Crystal record: Y2Cu2Sn2Se5S (P1)

Y2Cu2Sn2Se5S was derived from YCuSnS3 (Ama2) by replacing 83.3% of the S by Se in an ordered pattern.

Our DFT code relaxed the cell in PBEsol, with our DFT code's soft PAW datasets, plane waves to 420 eV, Gaussian smearing of 0.02 eV. That geometry also served for the hybrid HSE06 (VASP). A copy was also relaxed with the machine-learned potential SevenNet-l3i5.

Computing times, on virtual CPUs of a shared AMD EPYC server
Method | k-points | One run
PBEsol (our DFT code) | 3×7×7 | 3.3 min on 1 CPU
r2SCAN (our DFT code) | 3×7×7 | 1.7 min on 2 CPUs
HSE06 (VASP) | 1×4×4 | not given
SevenNet-l3i5 | n/a | under 1 s on 1 CPU
One run is the wall time to compute the 12-atom cell from scratch, at fixed geometry with those k-points, plus any analysis of its bands, orbitals and charges, which differs between methods.

The formation energy's elemental references include the S8 molecule. A review of the runs doubts the band gap and harmonic-mean electron mass from r2SCAN (our DFT code), as this method may have relaxed the cell to another structure than the given one.

Property | PBEsol | HSE06 | SevenNet-l3i5
Band gap (eV) | 0.93 | 1.61 | n/a
Formation energy (eV/atom) | −0.994 | n/a | −0.976
Volume per atom (Å³) | 22.52 | n/a | 24.33
Bulk modulus (GPa) | 43 | n/a | 33
Harmonic-mean electron mass (m_e) | 0.482 | n/a | n/a

In PBEsol the gap is indirect; the valence edge is mainly Se p and Cu d; the conduction edge is mainly Sn p and Y d.

At 0 K, PBEsol finds no imaginary vibration at the zone centre.

The crystal is triclinic (P1). Its primitive cell in POSCAR format:
Y2Cu2Sn2Se5S
1.0
10.4035 0.2894 -0.0022
0.1821 6.583 1.9788
-0.1827 -6.5802 1.9706
Se S Cu Y Sn
5 1 2 2 2
Direct
0.2458 0.107 0.9392
0.7562 0.9478 0.116
0.0798 0.3793 0.6681
0.9195 0.6706 0.3811
0.4468 0.3778 0.6663
0.5599 0.6566 0.3872
0.2525 0.4924 0.5514
0.7454 0.5726 0.511
0.0004 0.0256 0.0229
0.5025 0.0262 0.0181
0.2699 0.7659 0.2412
0.7214 0.3359 0.8553